Relaxed structures: CuCrS2

In CuCrS2, one Cr atom in 7 was replaced by Ni or Zn. All runs used one cell of 28 atoms, in which the atoms and the lattice relaxed.

CuCrS2 (R3m), spin-polarized, relaxed in PBE (SIESTA):
{"group": "R3m", "cell": {"a": 3.517, "c": 18.568}, "sites": [["Cr", "3a", 0, 0, 0.0005], ["Cu", "3a", 0, 0, 0.8535], ["S", "3a", 0, 0, 0.2562], ["S", "3a", 0, 0, 0.7335]]}

Ni substituting for Cr in CuCrS2 (R3m), 1 in 7, spin-polarized, relaxed in PBE (SIESTA) (doubtful):
{"group": "R3", "cell": {"a": 9.274, "c": 18.512}, "sites": [["Cr", "9b", 0.0497, 0.8089, 0.3802], ["Cr", "9b", 0.1421, 0.428, 0.7134], ["Cu", "3a", 0, 0, 0.8581], ["Cu", "9b", 0.0495, 0.8173, 0.5287], ["Cu", "9b", 0.1393, 0.4276, 0.8603], ["Ni", "3a", 0, 0, 0.7146], ["S", "3a", 0, 0, 0.4565], ["S", "3a", 0, 0, 0.9796], ["S", "9b", 0.0476, 0.8084, 0.1251], ["S", "9b", 0.0479, 0.814, 0.6486], ["S", "9b", 0.1428, 0.4273, 0.4584], ["S", "9b", 0.144, 0.4285, 0.9803]]}

Zn substituting for Cr in CuCrS2 (R3m), 1 in 7, spin-polarized, relaxed in PBEsol (VASP):
{"group": "R3", "cell": {"a": 9.261, "c": 17.89}, "sites": [["Cr", "9b", 0.0496, 0.8124, 0.5263], ["Cr", "9b", 0.1433, 0.4329, 0.8574], ["Cu", "3a", 0, 0, 0.988], ["Cu", "9b", 0.0477, 0.8077, 0.6695], ["Cu", "9b", 0.1408, 0.4345, 0.0036], ["S", "3a", 0, 0, 0.1188], ["S", "3a", 0, 0, 0.6044], ["S", "9b", 0.0438, 0.8086, 0.2695], ["S", "9b", 0.0496, 0.7973, 0.7902], ["S", "9b", 0.1325, 0.4184, 0.6065], ["S", "9b", 0.1453, 0.4307, 0.1252], ["Zn", "3a", 0, 0, 0.8384]]}

Zn substituting for Cr in CuCrS2 (R3m), 1 in 7, spin-polarized, relaxed in PBE (SIESTA):
{"group": "R3", "cell": {"a": 9.393, "c": 18.378}, "sites": [["Cr", "9b", 0.0491, 0.8115, 0.5258], ["Cr", "9b", 0.1431, 0.4326, 0.8569], ["Cu", "3a", 0, 0, 0.9895], ["Cu", "9b", 0.0488, 0.8096, 0.6703], ["Cu", "9b", 0.1375, 0.4347, 0.0048], ["S", "3a", 0, 0, 0.1196], ["S", "3a", 0, 0, 0.6031], ["S", "9b", 0.0432, 0.8083, 0.2684], ["S", "9b", 0.0497, 0.7977, 0.7904], ["S", "9b", 0.1327, 0.4188, 0.6055], ["S", "9b", 0.1451, 0.4309, 0.1257], ["Zn", "3a", 0, 0, 0.8388]]}
